Crystal record: Mn9AgIr2N3 (P-3m1)

This crystal was derived from Mn3IrN (Pm-3m) by replacing 33.3% of the Ir by Ag in an ordered pattern.

The geometry is from PBE (Quantum ESPRESSO, 80 Ry cutoff) under symmetry constraints. Single-point runs followed with r2SCAN (VASP) and PBE+rVV10L (VASP). Values from the machine-learned potential SevenNet-l3i5 follow a separate relaxation.

Computing times, on virtual CPUs of a shared server
Method | k-points | One run
PBE (Quantum ESPRESSO) | 7×7×5 | 7.7 min on 16 CPUs
PBE+rVV10L (VASP) | 7×7×5 | not given
r2SCAN (VASP) | 7×7×5 | not given
SevenNet-l3i5 | n/a | 1.3 s on 1 CPU
One run is the wall time to compute the 15-atom cell from scratch, at fixed geometry with those k-points, plus any analysis of its bands, orbitals and charges, which differs between methods.

The density of states is a broadened average over interpolated bands, and can be 20% or more from the value at the Fermi level itself. The formation energy's elemental references include antiferromagnetic fcc Mn. The spins were started parallel, and another order may lie lower.

Trigonal, P-3m1 (No. 164), with a = 5.559 Å, c = 6.832 Å
N 2d (1/3, 2/3, 0.166), 1b (0, 0, 1/2)
Mn 3e (0, 1/2, 0), 6i (0.1696, 0.3392, 0.339)
Ag 1a (0, 0, 0)
Ir 2d (2/3, 1/3, 0.324)

Formation energy (eV/atom): PBE gives −0.169, SevenNet-l3i5 gives −0.177
Spin moment per atom (μB): PBE gives 1.89, r2SCAN gives 2.14, PBE+rVV10L gives 1.84
Volume per atom (Å³): PBE gives 12.19, SevenNet-l3i5 gives 12.08
Bulk modulus (GPa): SevenNet-l3i5 gives 229
Density of states within 0.4 eV of E_F (states/eV per atom): PBE gives 0.87, r2SCAN gives 0.56, PBE+rVV10L gives 0.95

It has no band gap in PBE, and the states at the Fermi level are mainly Mn d. In VASP, PBE gives a density of states within 0.4 eV of E_F of 0.95 states/eV per atom. Local-orbital LDA in the program SIESTA disagrees on the density of states within 0.4 eV of E_F, giving 1.24 states/eV per atom.

At 0 K, SevenNet-l3i5 finds it unstable, with imaginary vibration at the zone centre (down to 66i cm⁻¹).